Relaxed structures: Ta2Nb3C2N3

Biaxial strain was applied to Ta2Nb3C2N3 in the (001) plane. Positive strain is tensile. Indices refer to the conventional cell of the ordered crystal (Amm2). The atoms and the rest of the lattice relaxed, so that the only stress is the imposed one.

Ta2Nb3C2N3 (Amm2), relaxed in r2SCAN (VASP):
{"group": "Amm2", "cell": {"a": 2.867, "b": 2.996, "c": 25.838}, "sites": [["C", "2a", 0, 0, 0.6663], ["C", "2a", 0, 0, 0.867], ["N", "2a", 0, 0, 0.0659], ["N", "2a", 0, 0, 0.267], ["N", "2a", 0, 0, 0.4675], ["Nb", "2b", 0.5, 0, 0.533], ["Nb", "2b", 0.5, 0, 0.7327], ["Nb", "2b", 0.5, 0, 0.9337], ["Ta", "2b", 0.5, 0, 0.1331], ["Ta", "2b", 0.5, 0, 0.334]]}

Ta2Nb3C2N3 (Amm2), relaxed in PBEsol (VASP):
{"group": "Amm2", "cell": {"a": 2.852, "b": 2.975, "c": 25.655}, "sites": [["C", "2a", 0, 0, 0.6664], ["C", "2a", 0, 0, 0.8671], ["N", "2a", 0, 0, 0.0658], ["N", "2a", 0, 0, 0.2668], ["N", "2a", 0, 0, 0.4674], ["Nb", "2b", 0.5, 0, 0.5329], ["Nb", "2b", 0.5, 0, 0.733], ["Nb", "2b", 0.5, 0, 0.9338], ["Ta", "2b", 0.5, 0, 0.133], ["Ta", "2b", 0.5, 0, 0.3338]]}

Ta2Nb3C2N3 (Amm2), +1.2% biaxial strain in the (001) plane, relaxed in r2SCAN (VASP):
{"group": "Amm2", "cell": {"a": 2.901, "b": 3.032, "c": 25.66}, "sites": [["C", "2a", 0, 0, 0.6661], ["C", "2a", 0, 0, 0.8668], ["N", "2a", 0, 0, 0.0657], ["N", "2a", 0, 0, 0.2668], ["N", "2a", 0, 0, 0.4675], ["Nb", "2b", 0.5, 0, 0.5331], ["Nb", "2b", 0.5, 0, 0.7328], ["Nb", "2b", 0.5, 0, 0.9338], ["Ta", "2b", 0.5, 0, 0.1332], ["Ta", "2b", 0.5, 0, 0.3342]]}

Ta2Nb3C2N3 (Amm2), +1.2% biaxial strain in the (001) plane, relaxed in PBEsol (VASP):
{"group": "Amm2", "cell": {"a": 2.886, "b": 3.011, "c": 25.472}, "sites": [["C", "2a", 0, 0, 0.6663], ["C", "2a", 0, 0, 0.8669], ["N", "2a", 0, 0, 0.0656], ["N", "2a", 0, 0, 0.2667], ["N", "2a", 0, 0, 0.4674], ["Nb", "2b", 0.5, 0, 0.5331], ["Nb", "2b", 0.5, 0, 0.7331], ["Nb", "2b", 0.5, 0, 0.9339], ["Ta", "2b", 0.5, 0, 0.1332], ["Ta", "2b", 0.5, 0, 0.334]]}

Ta2Nb3C2N3 (Amm2), +2.4% biaxial strain in the (001) plane, relaxed in r2SCAN (VASP):
{"group": "Amm2", "cell": {"a": 2.935, "b": 3.068, "c": 25.489}, "sites": [["C", "2a", 0, 0, 0.666], ["C", "2a", 0, 0, 0.8666], ["N", "2a", 0, 0, 0.0656], ["N", "2a", 0, 0, 0.2668], ["N", "2a", 0, 0, 0.4676], ["Nb", "2b", 0.5, 0, 0.5332], ["Nb", "2b", 0.5, 0, 0.7328], ["Nb", "2b", 0.5, 0, 0.9338], ["Ta", "2b", 0.5, 0, 0.1333], ["Ta", "2b", 0.5, 0, 0.3343]]}

Ta2Nb3C2N3 (Amm2), +2.4% biaxial strain in the (001) plane, relaxed in PBEsol (VASP):
{"group": "Amm2", "cell": {"a": 2.92, "b": 3.047, "c": 25.296}, "sites": [["C", "2a", 0, 0, 0.6661], ["C", "2a", 0, 0, 0.8667], ["N", "2a", 0, 0, 0.0655], ["N", "2a", 0, 0, 0.2666], ["N", "2a", 0, 0, 0.4674], ["Nb", "2b", 0.5, 0, 0.5332], ["Nb", "2b", 0.5, 0, 0.7331], ["Nb", "2b", 0.5, 0, 0.9339], ["Ta", "2b", 0.5, 0, 0.1333], ["Ta", "2b", 0.5, 0, 0.3341]]}

Ta2Nb3C2N3 (Amm2), +3.6% biaxial strain in the (001) plane, relaxed in r2SCAN (VASP):
{"group": "Amm2", "cell": {"a": 2.97, "b": 3.104, "c": 25.327}, "sites": [["C", "2a", 0, 0, 0.6659], ["C", "2a", 0, 0, 0.8665], ["N", "2a", 0, 0, 0.0656], ["N", "2a", 0, 0, 0.2667], ["N", "2a", 0, 0, 0.4676], ["Nb", "2b", 0.5, 0, 0.5332], ["Nb", "2b", 0.5, 0, 0.7329], ["Nb", "2b", 0.5, 0, 0.9338], ["Ta", "2b", 0.5, 0, 0.1334], ["Ta", "2b", 0.5, 0, 0.3344]]}

Ta2Nb3C2N3 (Amm2), +3.6% biaxial strain in the (001) plane, relaxed in PBEsol (VASP):
{"group": "Amm2", "cell": {"a": 2.955, "b": 3.082, "c": 25.125}, "sites": [["C", "2a", 0, 0, 0.6659], ["C", "2a", 0, 0, 0.8666], ["N", "2a", 0, 0, 0.0654], ["N", "2a", 0, 0, 0.2665], ["N", "2a", 0, 0, 0.4675], ["Nb", "2b", 0.5, 0, 0.5333], ["Nb", "2b", 0.5, 0, 0.7332], ["Nb", "2b", 0.5, 0, 0.934], ["Ta", "2b", 0.5, 0, 0.1334], ["Ta", "2b", 0.5, 0, 0.3343]]}

Ta2Nb3C2N3 (Amm2), +3.6% biaxial strain in the (001) plane, other dimensions held, relaxed in r2SCAN (VASP):
{"group": "Amm2", "cell": {"a": 2.97, "b": 3.104, "c": 25.838}, "sites": [["C", "2a", 0, 0, 0.666], ["C", "2a", 0, 0, 0.8666], ["N", "2a", 0, 0, 0.0657], ["N", "2a", 0, 0, 0.2669], ["N", "2a", 0, 0, 0.4677], ["Nb", "2b", 0.5, 0, 0.533], ["Nb", "2b", 0.5, 0, 0.7326], ["Nb", "2b", 0.5, 0, 0.9337], ["Ta", "2b", 0.5, 0, 0.1333], ["Ta", "2b", 0.5, 0, 0.3344]]}

Ta2Nb3C2N3 (Amm2), +3.6% biaxial strain in the (001) plane, other dimensions held, relaxed in PBEsol (VASP):
{"group": "Amm2", "cell": {"a": 2.955, "b": 3.082, "c": 25.655}, "sites": [["C", "2a", 0, 0, 0.6661], ["C", "2a", 0, 0, 0.8668], ["N", "2a", 0, 0, 0.0656], ["N", "2a", 0, 0, 0.2667], ["N", "2a", 0, 0, 0.4676], ["Nb", "2b", 0.5, 0, 0.5331], ["Nb", "2b", 0.5, 0, 0.733], ["Nb", "2b", 0.5, 0, 0.9338], ["Ta", "2b", 0.5, 0, 0.1333], ["Ta", "2b", 0.5, 0, 0.3342]]}
